Relaxed structures: RbI

The crystal structure of RbI at 1 GPa was changed from P63/mmc to rocksalt, CsCl type or wurtzite. The composition was held, and the atoms and the lattice relaxed at 1 GPa within each structure's symmetry.

RbI (Fm-3m), at 1 GPa, relaxed in PBE (VASP):
{"group": "Fm-3m", "cell": {"a": 7.279}, "sites": [["I", "4b", 0, 0, 0.5], ["Rb", "4a", 0, 0, 0]]}

RbI (Pm-3m), at 1 GPa, relaxed in PBE (VASP):
{"group": "Pm-3m", "cell": {"a": 4.379}, "sites": [["I", "1b", 0.5, 0.5, 0.5], ["Rb", "1a", 0, 0, 0]]}

RbI (P63/mmc), at 1 GPa, started as wurtzite, relaxed in PBE (VASP):
{"group": "P6_3/mmc", "cell": {"a": 6.12, "c": 7.202}, "sites": [["I", "2c", "1/3", "2/3", 0.25], ["Rb", "2d", "1/3", "2/3", 0.75]]}
